Magnetic moments of BaYV2O6 (P-1)

The starting structure is that of BaYMn2O6 (C2/m), with Mn replaced by V.

VASP relaxed the atoms and the lattice in PBE+U, with PBE PAW potentials (O, V_pv, Y_sv, Ba_sv_GW), a 520 eV cutoff, Gaussian smearing of 0.05 eV, U = 3.25 eV on V d and 4×4×3 k-points along the computed cell's own vectors. r2SCAN was run once at that geometry, with no U, from the same starting spins. The spins are collinear and spin–orbit coupling is left out, so no moment has an orbital part. An atom's moment is the part within a sphere round it, so the atoms' moments needn't add up to the cell's. In a test, such moments on V to Ni lay typically 0.2 to 0.4 μB from measured ordered moments. In a test, a search of spin orders like the one below ended with antiparallel spins for three in four known antiferromagnets, and with parallel ones for seven in eight ferromagnets.

Computing times, on virtual CPUs of a shared Intel Xeon server
Method | k-points | Work | Runs | Total CPU time
PBE+U (VASP) | 4×4×3 | 1 cell of 20 atoms, relaxed | 19 | 17 h
r2SCAN (VASP) | 4×4×3 | 1 cell of 20 atoms, fixed geometry | 1 | 96 min
A total includes any relaxation, mostly from another method's geometry, and further runs for band edges, spin states, other properties or references, whose cells and meshes can differ.

The PBE+U formation energy is against the pure elements, each relaxed by the same method but with no U on V. It includes the fitted corrections of Wang et al. (2021) that the Materials Project uses: −0.687 eV for each O and −1.700 eV for each V. In a test on known compounds, such values lay typically 0.05 eV per atom from measured enthalpies, and over 0.18 in one case of ten. It doesn't show whether the crystal is stable against other compounds.

The crystal is triclinic (P-1). Its 20-atom cell in JSON:
{"lattice_angstrom": [[4.0133, -3.9261, 0.0069], [3.9765, 3.8877, 0.0167], [-0.049, 0.0103, 7.9052]], "species": ["O", "O", "O", "O", "O", "O", "O", "O", "O", "O", "O", "O", "V", "V", "V", "V", "Y", "Y", "Ba", "Ba"], "fractional": [[0.0474, 0.0221, 0.2363], [0.9551, 0.9763, 0.7618], [0.1915, 0.8092, 0.5011], [0.2752, 0.7269, 0.0008], [0.5672, 0.5364, 0.6958], [0.5374, 0.9514, 0.2824], [0.811, 0.1891, 0.497], [0.7273, 0.2714, 0.9973], [0.4651, 0.0469, 0.7157], [0.9521, 0.5385, 0.2841], [0.4353, 0.4619, 0.3023], [0.0503, 0.4599, 0.7139], [0.2504, 0.7457, 0.2591], [0.2574, 0.7508, 0.7446], [0.7521, 0.2526, 0.739], [0.7451, 0.2476, 0.2535], [0.7789, 0.7727, 0.5024], [0.2236, 0.2256, 0.4957], [0.2476, 0.2465, 0.9924], [0.7549, 0.7518, 0.0057]]}

Spin moments in μB, in the same order of atoms:
PBE+U: −0.03 −0.03 −0.01 −0.01 −0.03 0.00 −0.01 −0.01 0.00 0.00 −0.03 0.00 1.08 1.83 1.08 1.83 0.01 0.01 0.00 0.00
r2SCAN: −0.04 −0.04 0.00 −0.03 −0.04 0.00 0.00 −0.02 0.00 0.00 −0.04 0.00 1.17 1.70 1.17 1.70 0.01 0.01 0.00 0.00

Net spin moment of the 20-atom cell: PBE+U gives 6.00 μB, r2SCAN gives 6.00 μB
Formation energy: PBE+U gives −3.050 eV/atom
Volume: PBE+U gives 12.34 Å³ per atom

In PBE+U the state given has parallel spins, and a gap at the computed k-points. Its spins started with sizes of 3 μB on V. The crystal was first relaxed from a start with parallel spins, and two other patterns of signs were then tried at that geometry. The first state was taken further. The nearest other had antiparallel spins that cancel, and lay 2 meV per atom of V above it. So small a difference leaves the true order open. While the symmetry was kept, the lowest of these states had partly filled d levels and no gap. So it was relaxed again with no symmetry, which lets the d orbitals fill otherwise. That lowered it by 23 meV per atom, and gave the structure and values here. The orders weren't compared again. Any distortions of under 0.02 Å were then averaged out. The crystal started in the space group C2/m and ended in P-1. That change may belong to this one state at 0 K, and need not be seen in a sample.